Relaxed structures: HgSe

Films of HgSe with (11-20) faces were cut to different thicknesses. Each has the bulk's composition, and bare surfaces. The in-plane lattice was held at the bulk's, and all atoms relaxed.

The (11-20) surface of HgSe (P63mc), 8.7 Å film, relaxed in PBEsol (VASP):
16
Lattice="7.1046 0 0 0 7.5271 0 0 0 19.5225" pbc="T T F"
Se 4.529 1.254 6.302
Se 0.977 6.273 6.302
Hg 6.939 0.907 7.194
Hg 3.386 6.62 7.194
Hg 3.551 2.58 8.302
Hg 7.103 4.947 8.302
Se 0.954 2.529 8.875
Se 4.506 4.998 8.875
Se 4.506 1.234 10.648
Se 0.954 6.293 10.648
Hg 7.103 1.183 11.221
Hg 3.551 6.344 11.221
Hg 3.386 2.856 12.329
Hg 6.939 4.671 12.329
Se 0.977 2.509 13.22
Se 4.529 5.018 13.22

The (11-20) surface of HgSe (P63mc), 10.9 Å film, relaxed in PBEsol (VASP):
20
Lattice="7.1046 0 0 0 7.5271 0 0 0 21.6967" pbc="T T F"
Se 4.47 1.385 6.348
Se 0.918 6.142 6.348
Hg 6.884 0.812 7.043
Hg 3.331 6.715 7.043
Hg 3.619 2.451 8.601
Hg 0.067 5.076 8.601
Se 0.936 2.52 8.679
Se 4.488 5.007 8.679
Hg 0.074 1.242 10.848
Se 4.488 1.288 10.848
Se 0.936 6.239 10.848
Hg 3.627 6.285 10.848
Se 0.936 2.52 13.018
Se 4.488 5.007 13.018
Hg 3.619 2.451 13.096
Hg 0.067 5.076 13.096
Hg 6.884 0.812 14.654
Hg 3.331 6.715 14.654
Se 4.47 1.385 15.349
Se 0.918 6.142 15.349
